Relaxed structures: ScTi2Ru3

In ScTi2Ru3, one Ru atom in 12 (next to 6 Ru and 8 Ti) was replaced by Ni, Pt or Au. All runs used one cell of 24 atoms, in which the atoms and the lattice relaxed.

ScTi2Ru3 (P4/mmm), relaxed in r2SCAN+rVV10:
{"group": "P4/mmm", "cell": {"a": 3.088, "c": 9.372}, "sites": [["Ru", "1d", 0.5, 0.5, 0.5], ["Ru", "2h", 0.5, 0.5, 0.1804], ["Sc", "1a", 0, 0, 0], ["Ti", "2g", 0, 0, 0.3351]]}

ScTi2Ru3 (P4/mmm), relaxed in HSE06:
{"group": "P4/mmm", "cell": {"a": 3.085, "c": 9.375}, "sites": [["Ru", "1d", 0.5, 0.5, 0.5], ["Ru", "2h", 0.5, 0.5, 0.1813], ["Sc", "1a", 0, 0, 0], ["Ti", "2g", 0, 0, 0.3351]]}

Ni substituting for Ru (next to 6 Ru and 8 Ti) in ScTi2Ru3 (P4/mmm), 1 in 12, relaxed in r2SCAN:
{"group": "I4/mmm", "cell": {"a": 6.195, "c": 18.742}, "sites": [["Ni", "2b", 0, 0, 0.5], ["Ru", "2a", 0, 0, 0], ["Ru", "4c", 0, 0.5, 0], ["Ru", "4e", 0, 0, 0.1593], ["Ru", "4e", 0, 0, 0.3428], ["Ru", "8g", 0, 0.5, 0.1592], ["Sc", "8f", 0.25, 0.25, 0.25], ["Ti", "16m", 0.249, 0.249, 0.0826]]}

Ni substituting for Ru (next to 6 Ru and 8 Ti) in ScTi2Ru3 (P4/mmm), 1 in 12, relaxed in PBEsol:
{"group": "I4/mmm", "cell": {"a": 6.152, "c": 18.602}, "sites": [["Ni", "2b", 0, 0, 0.5], ["Ru", "2a", 0, 0, 0], ["Ru", "4c", 0, 0.5, 0], ["Ru", "4e", 0, 0, 0.1596], ["Ru", "4e", 0, 0, 0.3425], ["Ru", "8g", 0, 0.5, 0.1595], ["Sc", "8f", 0.25, 0.25, 0.25], ["Ti", "16m", 0.2492, 0.2492, 0.0825]]}

Ni substituting for Ru (next to 6 Ru and 8 Ti) in ScTi2Ru3 (P4/mmm), 1 in 12, relaxed in r2SCAN+rVV10:
{"group": "I4/mmm", "cell": {"a": 6.178, "c": 18.685}, "sites": [["Ni", "2b", 0, 0, 0.5], ["Ru", "2a", 0, 0, 0], ["Ru", "4c", 0, 0.5, 0], ["Ru", "4e", 0, 0, 0.1595], ["Ru", "4e", 0, 0, 0.3426], ["Ru", "8g", 0, 0.5, 0.1593], ["Sc", "8f", 0.25, 0.25, 0.25], ["Ti", "16m", 0.2491, 0.2491, 0.0826]]}

Ni substituting for Ru (next to 6 Ru and 8 Ti) in ScTi2Ru3 (P4/mmm), 1 in 12, relaxed in HSE06:
{"group": "I4/mmm", "cell": {"a": 6.175, "c": 18.699}, "sites": [["Ni", "2b", 0, 0, 0.5], ["Ru", "2a", 0, 0, 0], ["Ru", "4c", 0, 0.5, 0], ["Ru", "4e", 0, 0, 0.1589], ["Ru", "4e", 0, 0, 0.343], ["Ru", "8g", 0, 0.5, 0.1588], ["Sc", "8f", 0.25, 0.25, 0.25], ["Ti", "16m", 0.2485, 0.2485, 0.083]]}

Pt substituting for Ru (next to 6 Ru and 8 Ti) in ScTi2Ru3 (P4/mmm), 1 in 12, relaxed in r2SCAN:
{"group": "I4/mmm", "cell": {"a": 6.213, "c": 18.837}, "sites": [["Pt", "2b", 0, 0, 0.5], ["Ru", "2a", 0, 0, 0], ["Ru", "4c", 0, 0.5, 0], ["Ru", "4e", 0, 0, 0.1598], ["Ru", "4e", 0, 0, 0.3415], ["Ru", "8g", 0, 0.5, 0.1594], ["Sc", "8f", 0.25, 0.25, 0.25], ["Ti", "16m", 0.2465, 0.2465, 0.084]]}

Pt substituting for Ru (next to 6 Ru and 8 Ti) in ScTi2Ru3 (P4/mmm), 1 in 12, relaxed in PBEsol:
{"group": "I4/mmm", "cell": {"a": 6.169, "c": 18.698}, "sites": [["Pt", "2b", 0, 0, 0.5], ["Ru", "2a", 0, 0, 0], ["Ru", "4c", 0, 0.5, 0], ["Ru", "4e", 0, 0, 0.1602], ["Ru", "4e", 0, 0, 0.3412], ["Ru", "8g", 0, 0.5, 0.1597], ["Sc", "8f", 0.25, 0.25, 0.25], ["Ti", "16m", 0.2466, 0.2466, 0.0839]]}

Pt substituting for Ru (next to 6 Ru and 8 Ti) in ScTi2Ru3 (P4/mmm), 1 in 12, relaxed in r2SCAN+rVV10:
{"group": "I4/mmm", "cell": {"a": 6.195, "c": 18.78}, "sites": [["Pt", "2b", 0, 0, 0.5], ["Ru", "2a", 0, 0, 0], ["Ru", "4c", 0, 0.5, 0], ["Ru", "4e", 0, 0, 0.16], ["Ru", "4e", 0, 0, 0.3413], ["Ru", "8g", 0, 0.5, 0.1596], ["Sc", "8f", 0.25, 0.25, 0.25], ["Ti", "16m", 0.2466, 0.2466, 0.084]]}

Pt substituting for Ru (next to 6 Ru and 8 Ti) in ScTi2Ru3 (P4/mmm), 1 in 12, relaxed in HSE06:
{"group": "I4/mmm", "cell": {"a": 6.192, "c": 18.786}, "sites": [["Pt", "2b", 0, 0, 0.5], ["Ru", "2a", 0, 0, 0], ["Ru", "4c", 0, 0.5, 0], ["Ru", "4e", 0, 0, 0.1595], ["Ru", "4e", 0, 0, 0.3419], ["Ru", "8g", 0, 0.5, 0.159], ["Sc", "8f", 0.25, 0.25, 0.25], ["Ti", "16m", 0.2462, 0.2462, 0.0842]]}

Au substituting for Ru (next to 6 Ru and 8 Ti) in ScTi2Ru3 (P4/mmm), 1 in 12, relaxed in r2SCAN:
{"group": "I4/mmm", "cell": {"a": 6.237, "c": 18.833}, "sites": [["Au", "2b", 0, 0, 0.5], ["Ru", "2a", 0, 0, 0], ["Ru", "4c", 0, 0.5, 0], ["Ru", "4e", 0, 0, 0.1602], ["Ru", "4e", 0, 0, 0.3418], ["Ru", "8g", 0, 0.5, 0.1596], ["Sc", "8f", 0.25, 0.25, 0.25], ["Ti", "16m", 0.2447, 0.2447, 0.0845]]}

Au substituting for Ru (next to 6 Ru and 8 Ti) in ScTi2Ru3 (P4/mmm), 1 in 12, relaxed in PBEsol:
{"group": "I4/mmm", "cell": {"a": 6.192, "c": 18.691}, "sites": [["Au", "2b", 0, 0, 0.5], ["Ru", "2a", 0, 0, 0], ["Ru", "4c", 0, 0.5, 0], ["Ru", "4e", 0, 0, 0.1606], ["Ru", "4e", 0, 0, 0.3416], ["Ru", "8g", 0, 0.5, 0.1599], ["Sc", "8f", 0.25, 0.25, 0.25], ["Ti", "16m", 0.2447, 0.2447, 0.0845]]}

Au substituting for Ru (next to 6 Ru and 8 Ti) in ScTi2Ru3 (P4/mmm), 1 in 12, relaxed in r2SCAN+rVV10:
{"group": "I4/mmm", "cell": {"a": 6.22, "c": 18.775}, "sites": [["Au", "2b", 0, 0, 0.5], ["Ru", "2a", 0, 0, 0], ["Ru", "4c", 0, 0.5, 0], ["Ru", "4e", 0, 0, 0.1604], ["Ru", "4e", 0, 0, 0.3417], ["Ru", "8g", 0, 0.5, 0.1597], ["Sc", "8f", 0.25, 0.25, 0.25], ["Ti", "16m", 0.2448, 0.2448, 0.0845]]}

Au substituting for Ru (next to 6 Ru and 8 Ti) in ScTi2Ru3 (P4/mmm), 1 in 12, relaxed in HSE06:
{"group": "I4/mmm", "cell": {"a": 6.217, "c": 18.785}, "sites": [["Au", "2b", 0, 0, 0.5], ["Ru", "2a", 0, 0, 0], ["Ru", "4c", 0, 0.5, 0], ["Ru", "4e", 0, 0, 0.1598], ["Ru", "4e", 0, 0, 0.3422], ["Ru", "8g", 0, 0.5, 0.1592], ["Sc", "8f", 0.25, 0.25, 0.25], ["Ti", "16m", 0.2444, 0.2444, 0.0847]]}
